Computed properties of Pt2AuSn6 (P-31m)

The starting structure is a calculated one from the Alexandria database (agm005711000).

The geometry is from r2SCAN (VASP, 450 eV cutoff) under symmetry constraints. Values from PBEsol (VASP) and the machine-learned potential SevenNet-l3i5 follow a separate relaxation.

Computing times, on virtual CPUs of a shared Intel Xeon server
Method | k-points | One run
r2SCAN (VASP) | 6×6×6 | not given
r2SCAN (GPAW) | 6×6×6 | 14 min on 8 CPUs
PBEsol (VASP) | 6×6×6 | not given
OFR2 (VASP) | 6×6×6 | not given
SevenNet-l3i5 | n/a | under 1 s on 1 CPU
One run is the wall time to compute the 9-atom cell from scratch, at fixed geometry with those k-points, plus any analysis of its bands, orbitals and charges, which differs between methods.

The density of states is a broadened average over interpolated bands, and can be 20% or more from the value at the Fermi level itself.

The crystal is trigonal (P-31m). Its primitive cell in POSCAR format:
Pt2AuSn6
1.0
6.7315 0 0
-3.3657 5.8296 0
0 0 5.7459
Sn Pt Au
6 2 1
Direct
0.3729 0 0.2821
0.6271 0 0.7179
0 0.3729 0.2821
0 0.6271 0.7179
0.6271 0.6271 0.2821
0.3729 0.3729 0.7179
0.3333 0.6667 0
0.6667 0.3333 0
0 0 0.5

Formation energy (eV/atom): r2SCAN gives −0.265, PBEsol gives −0.308, SevenNet-l3i5 gives −0.309
Volume per atom (Å³): r2SCAN gives 25.05, PBEsol gives 24.52, SevenNet-l3i5 gives 25.51
Bulk modulus (GPa): PBEsol gives 83, SevenNet-l3i5 gives 75
Density of states at E_F (states/eV per atom): r2SCAN gives 0.40, PBEsol gives 0.40
Highest phonon at Γ (cm⁻¹): PBEsol gives 172, SevenNet-l3i5 gives 157

It has no band gap in r2SCAN.

At 0 K, PBEsol finds no imaginary vibration at the zone centre.